Tetragonal VZr2N3 from first principles

This crystal was derived from HfZr2N3 (I4/mmm; itself made from ZrN by substitution) by replacing Hf by V.

PBE: plane-wave DFT (VASP), gave the structure
MACE-MPA-0: machine-learned potential, relaxed for itself

Computing times, on virtual CPUs of a shared server
Method | k-points | One run
PBE (VASP) | 11×11×11 | 3.2 min on 2 CPUs
r2SCAN (VASP) | 11×11×11 | 3.3 min on 4 CPUs
MACE-MPA-0 | n/a | under 1 s on 1 CPU
One run is the wall time to compute the 6-atom cell from scratch, at fixed geometry with those k-points, plus any analysis of its bands, orbitals and charges, which differs between methods.

A machine-learned potential finds that this structure, once disturbed, distorts and gains at least 6 meV per atom. The plasma energy is the unscreened one, from the bands' slopes on the Fermi surface, which was sampled on a fine grid of its own, and not on the k-mesh. It is not the plasmon's energy, which is shifted by transitions between bands. Among metals that have been measured, Drude fits to optical data mostly come within 10% of such values for simple and noble metals. They are up to about 40% lower for transition metals and their compounds, and lower still for strongly correlated ones. The mean over directions is a root mean square, and can be far from the value in any one direction: here the values in the basal plane and along c differ by a factor of up to 1.9. Bulk VZr2N3 was computed with parallel spins. At its relaxed geometry under PBE, the lower of two antiparallel starts ends within 15 meV per magnetic atom, so the true order is left open.

data_VZr2N3
_symmetry_space_group_name_H-M 'I4/mmm'
_symmetry_Int_Tables_number 139
_cell_length_a 3.178
_cell_length_b 3.178
_cell_length_c 13.481
_cell_angle_alpha 90
_cell_angle_beta 90
_cell_angle_gamma 90
loop_
_atom_site_label
_atom_site_fract_x
_atom_site_fract_y
_atom_site_fract_z
N1 0 0 0.1649
N2 0 0 0.5
Zr1 0 0 0.342
V1 0 0 0

Property | PBE | MACE-MPA-0
Formation energy (eV/atom) | −1.443 | −1.452
Spin moment per atom (μB) | 0.27 | n/a
Volume per atom (Å³) | 11.34 | 11.37
Drude plasma energy (mean over directions), in eV | 5.63 | n/a

It has no band gap in PBE, and the states at the Fermi level are mainly V d.

At 0 K, MACE-MPA-0 finds it unstable, with imaginary vibration in a supercell of 24 atoms (down to 62i cm⁻¹).